Relaxed structures: SrAl2

One point defect at a time was put into SrAl2: Sr vacancy; Al interstitial. The perfect cell has 24 atoms. Its lattice was held, and the atoms relaxed.

A neutral Sr vacancy in SrAl2 (Fd-3m), 24-atom cell, relaxed in PBEsol (VASP):
{"group": "P-43m", "cell": {"a": 8.203}, "sites": [["Al", "4e", 0.1242, 0.1242, 0.1242], ["Al", "12i", 0.1212, 0.3726, 0.3726], ["Sr", "3d", 0, 0, 0.5], ["Sr", "4e", 0.2661, 0.2661, 0.7339]]}

A neutral Al interstitial in SrAl2 (Fd-3m), 24-atom cell, relaxed in PBEsol (VASP):
25
Lattice="-8.2025 0 0 0 0 8.2025 0 8.2025 0" pbc="T T T"
Sr -8.179 4.012 0.024
Sr -4.077 8.113 0.023
Al -7.254 0.967 0.948
Al -5.135 3.089 0.948
Al -3.02 4.937 0.949
Al -0.901 7.055 0.949
Sr -2.115 1.874 2.163
Sr -6.039 6.152 2.163
Al -5.471 1.303 2.732
Al -2.686 6.722 2.734
Al -7.254 3.089 3.068
Al -0.901 4.937 3.068
Sr -4.077 4.009 4.125
Sr -8.179 8.113 4.125
Al -4.076 8.116 4.126
Al -0.9 3.089 5.182
Al -7.254 4.937 5.182
Al -2.683 1.305 5.519
Al -5.469 6.722 5.516
Sr -6.04 1.874 6.087
Sr -2.115 6.151 6.087
Al -0.9 0.967 7.303
Al -3.021 3.089 7.302
Al -5.135 4.937 7.302
Al -7.254 7.055 7.302
